Crystal record: CuAg3Au3In5 (P3m1)

This crystal was modelled from PdNi3Au3In5 (P3m1; itself made from NiIn by substitution) by replacing Ni by Ag, then replacing Pd by Cu.

Method
We optimised the atoms and lattice with plane-wave r2SCAN in our DFT code, keeping the symmetry. For comparison we relaxed it with PBEsol (our DFT code), the machine-learned potential PET-OMat-S and the hybrid HSEsol (our DFT code).

Computing times, on virtual CPUs of a shared AMD EPYC server
Method | k-points | One run
r2SCAN (our DFT code) | 6×6×3 | 73 s on 1 CPU
r2SCAN (VASP) | 6×6×3 | not given
PBEsol (our DFT code) | 6×6×3 | 39 s on 1 CPU
r2SCAN (our DFT code, second run) | 6×6×3 | 49 s on 1 CPU
HSE06 (our DFT code) | 6×6×3 | 63 s on 8 CPUs
HSEsol (our DFT code) | 6×6×3 | 58 s on 8 CPUs
PET-OMat-S | n/a | under 1 s on 1 CPU
One run is the wall time to compute the 12-atom cell from scratch, at fixed geometry with those k-points, plus any analysis of its bands, orbitals and charges, which differs between methods.

HSEsol tends to make a metal's bands too wide and its moments too large, so a GGA is often nearer to measurement. HSEsol is HSE06's screened hybrid on PBEsol in place of PBE. The density of states is a broadened average over interpolated bands, and can be 20% or more from the value at the Fermi level itself.

Properties
Property | Method and value
Formation energy (eV/atom) | r2SCAN gives −0.030, PBEsol gives −0.016, PET-OMat-S gives −0.028
Volume per atom (Å³) | r2SCAN gives 21.68, PBEsol gives 21.10, PET-OMat-S gives 22.57, HSEsol gives 21.05
Bulk modulus (GPa) | PET-OMat-S gives 61
Density of states within 0.4 eV of E_F (states/eV per atom) | r2SCAN gives 0.36, PBEsol gives 0.37, HSEsol gives 0.32

It has no band gap in r2SCAN. It has none in HSE06 or HSEsol either.

Stability
At 0 K, PET-OMat-S finds a vibration that is very soft or unstable.

Structure
The crystal is trigonal (P3m1). Its primitive cell in POSCAR format:
CuAg3Au3In5
1.0
5.7094 0 0
-2.8547 4.9445 0
0 0 9.2153
Ag Cu In Au
3 1 5 3
Direct
0.3282 0.1641 0.4959
0.8359 0.1641 0.4959
0.8359 0.6718 0.4959
0 0 0.2498
0.6667 0.3333 0.2523
0.3333 0.6667 0.0851
0 0 0.752
0.6667 0.3333 0.752
0.3333 0.6667 0.4014
0.3294 0.1647 0.0065
0.8353 0.1647 0.0065
0.8353 0.6706 0.0065